Relaxed structures: Nb2WMoSi8

One point defect at a time was put into Nb2WMoSi8: Nb vacancy (site 1 of 2); H interstitial. The perfect cell has 36 atoms. Its lattice was held, and the atoms relaxed.

A neutral Nb vacancy (site 1 of 2) in Nb2WMoSi8 (Cmm2), 36-atom cell, relaxed in r2SCAN:
{"group": "Cmm2", "cell": {"a": 7.985, "b": 13.774, "c": 9.162}, "sites": [["Mo", "2a", 0, 0, 0.5021], ["Mo", "4e", 0, 0.333, 0.5029], ["Nb", "2b", 0, 0.5, 0.249], ["Nb", "4e", 0, 0.1668, 0.251], ["Nb", "4e", 0, 0.3338, 0.9992], ["Si", "4d", 0.1609, 0, 0.754], ["Si", "4d", 0.1609, 0.5, 0.9978], ["Si", "4d", 0.1618, 0, 0.2476], ["Si", "4d", 0.1668, 0.5, 0.502], ["Si", "8f", 0.1627, 0.1606, 0.9969], ["Si", "8f", 0.1664, 0.1662, 0.5013], ["Si", "8f", 0.1668, 0.333, 0.2544], ["Si", "8f", 0.1673, 0.3325, 0.7467], ["W", "2b", 0, 0.5, 0.7504], ["W", "4e", 0, 0.1664, 0.7466]]}

A neutral Nb vacancy (site 1 of 2) in Nb2WMoSi8 (Cmm2), 36-atom cell, relaxed in PBEsol:
{"group": "Cmm2", "cell": {"a": 7.986, "b": 13.714, "c": 9.123}, "sites": [["Mo", "2a", 0, 0, 0.5019], ["Mo", "4e", 0, 0.3329, 0.5027], ["Nb", "2b", 0, 0.5, 0.2492], ["Nb", "4e", 0, 0.1669, 0.2514], ["Nb", "4e", 0, 0.3336, 0.9991], ["Si", "4d", 0.1609, 0, 0.7554], ["Si", "4d", 0.1611, 0.5, 0.9982], ["Si", "4d", 0.1618, 0, 0.2458], ["Si", "4d", 0.1673, 0.5, 0.5017], ["Si", "8f", 0.1629, 0.1606, 0.9976], ["Si", "8f", 0.1666, 0.1661, 0.501], ["Si", "8f", 0.167, 0.3329, 0.2539], ["Si", "8f", 0.1674, 0.3325, 0.747], ["W", "2b", 0, 0.5, 0.7502], ["W", "4e", 0, 0.1666, 0.7466]]}

A neutral H interstitial in Nb2WMoSi8 (Cmm2), 36-atom cell, relaxed in r2SCAN:
37
Lattice="6.887 3.9925 0 -6.887 3.9925 0 0 0 9.1616" pbc="T T T"
Si -2.29 1.328 0.041
Si -0.004 2.643 0.036
Nb -2.295 3.981 0.033
Nb 2.298 3.97 0.036
Si 0.018 5.294 0.03
Si 2.297 6.636 0.034
Nb -0.001 7.965 0.031
Si -4.614 5.281 0.062
Si -2.203 6.607 0.131
Si 0 1.305 2.328
Si -2.294 2.646 2.324
Si 2.293 2.647 2.329
W -4.592 3.968 2.328
W 0.002 3.971 2.328
W 4.589 3.973 2.329
Si -2.3 5.285 2.348
Si 2.297 5.3 2.327
Si 0.007 6.637 2.333
Si -0.003 2.646 4.58
Mo -2.291 3.969 4.576
Mo 2.302 3.973 4.575
Si -4.582 5.283 4.564
Si 0.004 5.296 4.585
Si 4.594 5.298 4.586
Si -2.289 6.641 4.583
Si 2.298 6.639 4.589
Mo 0.002 7.963 4.576
Si 2.208 2.616 6.769
Si -2.269 5.28 6.84
Si -0.014 1.3 6.874
Si -2.293 2.645 6.87
Nb -4.587 3.981 6.878
Nb 0.005 3.973 6.879
Nb 4.593 3.97 6.875
Si 2.294 5.319 6.863
Si 0.009 6.637 6.867
H 3.444 3.001 8.035

A neutral H interstitial in Nb2WMoSi8 (Cmm2), 36-atom cell, relaxed in PBEsol:
37
Lattice="6.8571 3.9929 0 -6.8571 3.9929 0 0 0 9.1235" pbc="T T T"
Si -2.28 1.327 0.037
Si -0.002 2.642 0.032
Nb -2.284 3.981 0.033
Nb 2.288 3.971 0.035
Si 0.021 5.295 0.026
Si 2.289 6.636 0.029
Nb 0.002 7.967 0.03
Si -4.589 5.286 0.053
Si -2.189 6.604 0.131
Si 0 1.307 2.315
Si -2.284 2.645 2.313
Si 2.284 2.647 2.317
W -4.571 3.969 2.316
W 0.002 3.972 2.318
W 4.57 3.974 2.32
Si -2.29 5.286 2.339
Si 2.288 5.302 2.314
Si 0.007 6.637 2.322
Si -4.562 5.285 4.546
Si -0.003 2.645 4.563
Mo -2.282 3.969 4.559
Mo 2.291 3.974 4.556
Si 0.004 5.299 4.569
Si 4.574 5.301 4.57
Si -2.28 6.64 4.568
Si 2.288 6.638 4.572
Mo 0.002 7.965 4.557
Si 2.194 2.615 6.74
Si -0.016 1.3 6.848
Si -2.285 2.646 6.844
Nb -4.569 3.981 6.848
Nb 4.573 3.97 6.847
Si -2.264 5.284 6.819
Si 2.284 5.318 6.837
Si 0.007 6.637 6.841
Nb 0.003 3.974 6.85
H 3.429 2.994 8.001
